Zr3Ni4Si2 (P-62m)

The starting structure is a calculated one from the Alexandria database (agm002186348).

Structure relaxed by r2SCAN in our DFT code. Also run on that structure: the hybrid HSE06 (our DFT code). Relaxed separately: PBEsol (our DFT code) and the machine-learned potential PET-OMat-S.

Computing times, on virtual CPUs of a shared AMD EPYC server
Method | k-points | One run
r2SCAN (our DFT code) | 5×5×8 | 42 s on 1 CPU
r2SCAN (VASP) | 5×5×8 | not given
PBEsol (our DFT code) | 5×5×8 | 27 s on 1 CPU
r2SCAN+rVV10 (our DFT code) | 5×5×8 | 48 s on 1 CPU
HSE06 (our DFT code) | 5×5×8 | 3.1 min on 4 CPUs
PET-OMat-S | n/a | under 1 s on 1 CPU
One run is the wall time to compute the 9-atom cell from scratch, at fixed geometry with those k-points, plus any analysis of its bands, orbitals and charges, which differs between methods.

The properties listed below are for a state with no moment on Ni. HSE06 tends to make a metal's bands too wide and its moments too large, so a GGA is often nearer to measurement. The density of states is a broadened average over interpolated bands, and can be 20% or more from the value at the Fermi level itself.

The crystal is hexagonal (P-62m). Its primitive cell in POSCAR format:
Zr3Ni4Si2
1.0
6.3263 0 0
-3.1632 5.4787 0
0 0 3.8245
Si Ni Zr
2 4 3
Direct
0.3333 0.6667 0.5
0.6667 0.3333 0.5
0 0 0
0.7554 0 0.5
0.2446 0.2446 0.5
0 0.7554 0.5
0.3926 0 0
0.6074 0.6074 0
0 0.3926 0

At 0 K, PBEsol finds no imaginary vibration at the zone centre.

Formation energy (eV/atom): r2SCAN gives −0.706, PBEsol gives −0.750, PET-OMat-S gives −0.718
Volume per atom (Å³): r2SCAN gives 14.73, PBEsol gives 14.46, PET-OMat-S gives 14.86
Bulk modulus (GPa): PBEsol gives 174, PET-OMat-S gives 158
Density of states at E_F (states/eV per atom): r2SCAN gives 0.85, HSE06 gives 0.57, PBEsol gives 0.90
Shear modulus (GPa): PBEsol gives 71, PET-OMat-S gives 77
Debye temperature from elasticity (K): PBEsol gives 429, PET-OMat-S gives 446
Highest phonon at Γ (cm⁻¹): PBEsol gives 391, PET-OMat-S gives 374

It has no band gap in r2SCAN, and the states at the Fermi level are mainly Ni d and Zr d. It has none in HSE06 either.